HgMg4STe4 (R3m)

This crystal was derived from HgZn4STe4 (R3m; itself made from ZnTe by substitution) by replacing Zn by Mg.

Method
Structure relaxed by r2SCAN in a DFT program. Relaxed separately: the hybrid HSE06 and PBEsol.

Computing times, on virtual CPUs of a shared AMD EPYC server
Method | k-points | One run
r2SCAN | 7×7×7 | 3.2 min on 1 CPU
PBEsol | 7×7×7 | 2.2 min on 1 CPU
r2SCAN+D3(BJ) | 7×7×7 | 1.8 min on 1 CPU
HSEsol | 4×4×4 | 95 s on 4 CPUs
HSE06 | 4×4×4 | 92 s on 4 CPUs
One run is the wall time to compute the 10-atom cell from scratch, at fixed geometry with those k-points, plus any analysis of its bands, orbitals and charges, which differs between methods. Semilocal runs correct the energies, forces and stresses of HSEsol and HSE06 for a coarse k-mesh, and a single run's time leaves them out.

Spin-orbit coupling is left out of the properties listed below, though the crystal holds Hg and Te. The formation energy's elemental references include the S8 molecule. The HSE06 k-mesh is coarse, which can put its gap about 0.05 eV off.

Structure
The crystal is trigonal (R3m). Its primitive cell in JSON:
{"lattice_angstrom": [[3.879, -2.2396, 0.0], [0.0, -4.4791, 0.0], [-1.293, 2.2396, -18.2752]], "species": ["S", "Mg", "Mg", "Mg", "Mg", "Te", "Te", "Te", "Te", "Hg"], "fractional": [[0.2499, 0.2499, 0.7496], [0.6971, 0.6971, 0.0914], [0.0997, 0.0997, 0.2992], [0.9061, 0.9061, 0.7184], [0.2944, 0.2944, 0.8832], [0.0486, 0.0486, 0.1458], [0.4507, 0.4507, 0.352], [0.8552, 0.8552, 0.5655], [0.6461, 0.6461, 0.9384], [0.5021, 0.5021, 0.5064]]}

Properties
Property | Method and value
Band gap (eV) | r2SCAN gives 1.06, HSE06 gives 1.40, PBEsol gives 0.60
Formation energy (eV/atom) | r2SCAN gives −0.957, HSE06 gives −0.946, PBEsol gives −0.763
Volume per atom (Å³) | r2SCAN gives 31.75, HSE06 gives 31.71, PBEsol gives 31.27
Bulk modulus (GPa) | PBEsol gives 40
Harmonic-mean electron mass (m_e) | r2SCAN gives 0.141, HSE06 gives 0.149, PBEsol gives 0.097

In r2SCAN the gap is direct; the valence edge is mainly Te p.

Stability
At 0 K, r2SCAN finds no imaginary vibration at the zone centre.